Relaxed structures: CdZnSn2O6

Biaxial strain was applied to CdZnSn2O6 in the (10-10) plane. Positive strain is tensile. The atoms and the rest of the lattice relaxed, so that the only stress is the imposed one.

CdZnSn2O6 (R3), -0.75% biaxial strain in the (10-10) plane, relaxed in PBEsol (VASP):
10
Lattice="-4.7703 -2.6882 1.5889 -4.7703 2.6876 1.5881 -4.7561 0.0005 -3.1341" pbc="T T T"
O -8.313 0.925 -1.862
O -6.018 -1.02 -1.559
O -6.03 1.853 -0.088
Sn -12.115 0.001 0.042
Cd -8.993 0.01 0.019
Zn -5.203 -0.006 0.027
Sn -2.14 -0.002 0
O -8.312 -2.067 0.141
O -6.031 -0.83 1.713
O -8.329 1.137 1.78

CdZnSn2O6 (R3), -1.5% biaxial strain in the (10-10) plane, relaxed in PBEsol (VASP):
10
Lattice="-4.7383 -2.668 1.6119 -4.7383 2.6672 1.6108 -4.712 0.0007 -3.1444" pbc="T T T"
O -8.25 0.913 -1.863
O -5.963 -1.01 -1.555
O -5.986 1.834 -0.07
Cd -8.913 0.02 0.034
Sn -2.119 -0.004 -0.001
Sn -12.026 0.002 0.078
Zn -5.166 -0.012 0.05
O -8.25 -2.051 0.157
O -5.988 -0.818 1.747
O -8.282 1.126 1.814

CdZnSn2O6 (R3), -2.25% biaxial strain in the (10-10) plane, relaxed in PBEsol (VASP):
10
Lattice="-4.7051 -2.6476 1.6312 -4.7051 2.6469 1.6301 -4.6703 0.0006 -3.1582" pbc="T T T"
O -8.189 0.9 -1.867
O -5.911 -0.999 -1.556
O -5.941 1.817 -0.057
Cd -8.833 0.03 0.043
Sn -2.098 -0.006 -0.003
Sn -11.938 0.003 0.105
Zn -5.13 -0.019 0.067
O -8.189 -2.037 0.169
O -5.943 -0.805 1.774
O -8.231 1.115 1.841

CdZnSn2O6 (R3), -2.25% biaxial strain in the (10-10) plane, other dimensions held, relaxed in PBEsol (VASP):
10
Lattice="-4.6937 -2.6473 1.5636 -4.6937 2.6473 1.5636 -4.6937 0 -3.1272" pbc="T T T"
O -8.213 0.91 -1.881
O -5.929 -1.001 -1.562
O -5.933 1.821 -0.114
Sn -11.94 0.001 0.01
Cd -8.843 0.015 -0.007
Zn -5.113 -0.009 0.008
Sn -2.093 -0.003 -0.01
O -8.205 -2.046 0.125
O -5.925 -0.808 1.681
O -8.214 1.119 1.75
